Relaxed structures: Na4SSe

Biaxial strain was applied to Na4SSe in the (001) plane. Positive strain is tensile. The atoms and the rest of the lattice relaxed, so that the only stress is the imposed one.

Na4SSe (P4/mmm), relaxed in r2SCAN+D3(BJ) (GPAW):
{"group": "P4/mmm", "cell": {"a": 4.658, "c": 6.601}, "sites": [["Na", "4i", 0, 0.5, 0.2428], ["S", "1a", 0, 0, 0], ["Se", "1d", 0.5, 0.5, 0.5]]}

Na4SSe (P4/mmm), relaxed in LDA (CP2K):
{"group": "P4/mmm", "cell": {"a": 4.615, "c": 6.542}, "sites": [["Na", "4i", 0, 0.5, 0.2414], ["S", "1a", 0, 0, 0], ["Se", "1d", 0.5, 0.5, 0.5]]}

Na4SSe (P4/mmm), -2% biaxial strain in the (001) plane, relaxed in PBEsol (VASP):
{"group": "P4/mmm", "cell": {"a": 4.591, "c": 6.724}, "sites": [["Na", "4i", 0, 0.5, 0.2425], ["S", "1a", 0, 0, 0], ["Se", "1d", 0.5, 0.5, 0.5]]}

Na4SSe (P4/mmm), -2% biaxial strain in the (001) plane, relaxed in r2SCAN+D3(BJ) (GPAW):
{"group": "P4/mmm", "cell": {"a": 4.565, "c": 6.692}, "sites": [["Na", "4i", 0, 0.5, 0.2425], ["S", "1a", 0, 0, 0], ["Se", "1d", 0.5, 0.5, 0.5]]}

Na4SSe (P4/mmm), -2% biaxial strain in the (001) plane, relaxed in LDA (CP2K):
{"group": "P4/mmm", "cell": {"a": 4.523, "c": 6.628}, "sites": [["Na", "4i", 0, 0.5, 0.243], ["S", "1a", 0, 0, 0], ["Se", "1d", 0.5, 0.5, 0.5]]}

Na4SSe (P4/mmm), -1% biaxial strain in the (001) plane, relaxed in PBEsol (VASP):
{"group": "P4/mmm", "cell": {"a": 4.638, "c": 6.68}, "sites": [["Na", "4i", 0, 0.5, 0.2426], ["S", "1a", 0, 0, 0], ["Se", "1d", 0.5, 0.5, 0.5]]}

Na4SSe (P4/mmm), -1% biaxial strain in the (001) plane, relaxed in r2SCAN+D3(BJ) (GPAW):
{"group": "P4/mmm", "cell": {"a": 4.611, "c": 6.646}, "sites": [["Na", "4i", 0, 0.5, 0.2426], ["S", "1a", 0, 0, 0], ["Se", "1d", 0.5, 0.5, 0.5]]}

Na4SSe (P4/mmm), -1% biaxial strain in the (001) plane, relaxed in LDA (CP2K):
{"group": "P4/mmm", "cell": {"a": 4.569, "c": 6.584}, "sites": [["Na", "4i", 0, 0.5, 0.2431], ["S", "1a", 0, 0, 0], ["Se", "1d", 0.5, 0.5, 0.5]]}

Na4SSe (P4/mmm), +1% biaxial strain in the (001) plane, relaxed in PBEsol (VASP):
{"group": "P4/mmm", "cell": {"a": 4.731, "c": 6.597}, "sites": [["Na", "4i", 0, 0.5, 0.2429], ["S", "1a", 0, 0, 0], ["Se", "1d", 0.5, 0.5, 0.5]]}

Na4SSe (P4/mmm), +1% biaxial strain in the (001) plane, relaxed in r2SCAN+D3(BJ) (GPAW):
{"group": "P4/mmm", "cell": {"a": 4.704, "c": 6.558}, "sites": [["Na", "4i", 0, 0.5, 0.2429], ["S", "1a", 0, 0, 0], ["Se", "1d", 0.5, 0.5, 0.5]]}

Na4SSe (P4/mmm), +1% biaxial strain in the (001) plane, relaxed in LDA (CP2K):
{"group": "P4/mmm", "cell": {"a": 4.661, "c": 6.5}, "sites": [["Na", "4i", 0, 0.5, 0.2416], ["S", "1a", 0, 0, 0], ["Se", "1d", 0.5, 0.5, 0.5]]}

Na4SSe (P4/mmm), +2% biaxial strain in the (001) plane, relaxed in PBEsol (VASP):
{"group": "P4/mmm", "cell": {"a": 4.778, "c": 6.557}, "sites": [["Na", "4i", 0, 0.5, 0.2431], ["S", "1a", 0, 0, 0], ["Se", "1d", 0.5, 0.5, 0.5]]}

Na4SSe (P4/mmm), +2% biaxial strain in the (001) plane, relaxed in r2SCAN+D3(BJ) (GPAW):
{"group": "P4/mmm", "cell": {"a": 4.751, "c": 6.517}, "sites": [["Na", "4i", 0, 0.5, 0.2431], ["S", "1a", 0, 0, 0], ["Se", "1d", 0.5, 0.5, 0.5]]}

Na4SSe (P4/mmm), +2% biaxial strain in the (001) plane, relaxed in LDA (CP2K):
{"group": "P4/mmm", "cell": {"a": 4.708, "c": 6.459}, "sites": [["Na", "4i", 0, 0.5, 0.2419], ["S", "1a", 0, 0, 0], ["Se", "1d", 0.5, 0.5, 0.5]]}

Na4SSe (P4/mmm), +2% biaxial strain in the (001) plane, other dimensions held, relaxed in PBEsol (VASP):
{"group": "P4/mmm", "cell": {"a": 4.778, "c": 6.638}, "sites": [["Na", "4i", 0, 0.5, 0.2431], ["S", "1a", 0, 0, 0], ["Se", "1d", 0.5, 0.5, 0.5]]}

Na4SSe (P4/mmm), +2% biaxial strain in the (001) plane, other dimensions held, relaxed in r2SCAN+D3(BJ) (GPAW):
{"group": "P4/mmm", "cell": {"a": 4.751, "c": 6.601}, "sites": [["Na", "4i", 0, 0.5, 0.2431], ["S", "1a", 0, 0, 0], ["Se", "1d", 0.5, 0.5, 0.5]]}

Na4SSe (P4/mmm), +2% biaxial strain in the (001) plane, other dimensions held, relaxed in LDA (CP2K):
{"group": "P4/mmm", "cell": {"a": 4.708, "c": 6.544}, "sites": [["Na", "4i", 0, 0.5, 0.2418], ["S", "1a", 0, 0, 0], ["Se", "1d", 0.5, 0.5, 0.5]]}
